Relaxed structures: VSe2

In VSe2, one V atom in 9 was replaced by Zr or Sn. All runs used one cell of 27 atoms, in which the atoms and the lattice relaxed.

Zr substituting for V in VSe2 (P-3m1), 1 in 9, not the ground state, relaxed in r2SCAN+D3(BJ) (VASP) (doubtful):
{"group": "R3m", "cell": {"a": 10.166, "c": 18.345}, "sites": [["Se", "9b", 0.0936, 0.5468, 0.5813], ["Se", "9b", 0.1054, 0.5527, 0.2548], ["Se", "9b", 0.1083, 0.2166, 0.2448], ["Se", "9b", 0.2121, 0.4242, 0.7485], ["Se", "9b", 0.2168, 0.1084, 0.4226], ["Se", "9b", 0.2218, 0.4435, 0.4158], ["V", "3a", 0, 0, 0.3337], ["V", "3a", 0, 0, 0.6593], ["V", "18c", 0.0029, 0.3111, 0.3343], ["Zr", "3a", 0, 0, 0.0016]]}

Zr substituting for V in VSe2 (P-3m1), 1 in 9, not the ground state, relaxed in rev-vdW-DF2 (VASP) (doubtful):
{"group": "R3m", "cell": {"a": 10.138, "c": 18.279}, "sites": [["Se", "9b", 0.0934, 0.5467, 0.5788], ["Se", "9b", 0.1046, 0.5523, 0.2538], ["Se", "9b", 0.1081, 0.2161, 0.2419], ["Se", "9b", 0.212, 0.4241, 0.7488], ["Se", "9b", 0.2161, 0.1081, 0.4243], ["Se", "9b", 0.2214, 0.4428, 0.4173], ["V", "3a", 0, 0, 0.333], ["V", "3a", 0, 0, 0.6597], ["V", "18c", 0.0026, 0.3091, 0.3337], ["Zr", "3a", 0, 0, 0.0003]]}

Zr substituting for V in VSe2 (P-3m1), 1 in 9, not the ground state, relaxed in BEEF-vdW (VASP) (doubtful):
{"group": "R3m", "cell": {"a": 10.252, "c": 19.376}, "sites": [["Se", "9b", 0.0942, 0.5471, 0.5848], ["Se", "9b", 0.1037, 0.5518, 0.2579], ["Se", "9b", 0.108, 0.216, 0.2476], ["Se", "9b", 0.2116, 0.4233, 0.7457], ["Se", "9b", 0.2162, 0.1081, 0.42], ["Se", "9b", 0.222, 0.444, 0.4118], ["V", "3a", 0, 0, 0.3336], ["V", "3a", 0, 0, 0.6572], ["V", "18c", 0.0023, 0.3083, 0.3344], ["Zr", "3a", 0, 0, 0.0029]]}

Sn substituting for V in VSe2 (P-3m1), 1 in 9, not the ground state, relaxed in r2SCAN+D3(BJ) (VASP) (doubtful):
{"group": "R3m", "cell": {"a": 10.283, "c": 18.066}, "sites": [["Se", "9b", 0.0809, 0.5405, 0.5854], ["Se", "9b", 0.1076, 0.2151, 0.5764], ["Se", "9b", 0.1105, 0.221, 0.2501], ["Se", "9b", 0.2128, 0.4257, 0.7474], ["Se", "9b", 0.214, 0.107, 0.7573], ["Se", "9b", 0.2189, 0.4377, 0.0785], ["Sn", "3a", 0, 0, 0.9906], ["V", "3a", 0, 0, 0.3423], ["V", "3a", 0, 0, 0.6672], ["V", "18c", 0.0324, 0.358, 0.332]]}

Sn substituting for V in VSe2 (P-3m1), 1 in 9, not the ground state, relaxed in rev-vdW-DF2 (VASP) (doubtful):
{"group": "R3m", "cell": {"a": 10.278, "c": 17.959}, "sites": [["Se", "9b", 0.0769, 0.5385, 0.5845], ["Se", "9b", 0.1072, 0.2144, 0.5741], ["Se", "9b", 0.1106, 0.2213, 0.248], ["Se", "9b", 0.212, 0.4241, 0.7492], ["Se", "9b", 0.2129, 0.1064, 0.7602], ["Se", "9b", 0.2183, 0.4366, 0.079], ["Sn", "3a", 0, 0, 0.9897], ["V", "3a", 0, 0, 0.3413], ["V", "3a", 0, 0, 0.6674], ["V", "18c", 0.0349, 0.3603, 0.3324]]}

Sn substituting for V in VSe2 (P-3m1), 1 in 9, not the ground state, relaxed in BEEF-vdW (VASP) (doubtful):
{"group": "R3m", "cell": {"a": 10.392, "c": 19.032}, "sites": [["Se", "9b", 0.0771, 0.5385, 0.5907], ["Se", "9b", 0.1071, 0.2143, 0.5815], ["Se", "9b", 0.11, 0.22, 0.2574], ["Se", "9b", 0.2125, 0.4249, 0.7469], ["Se", "9b", 0.213, 0.1065, 0.7576], ["Se", "9b", 0.2179, 0.4359, 0.0788], ["Sn", "3a", 0, 0, 0.991], ["V", "3a", 0, 0, 0.3486], ["V", "3a", 0, 0, 0.6701], ["V", "18c", 0.035, 0.3616, 0.3348]]}
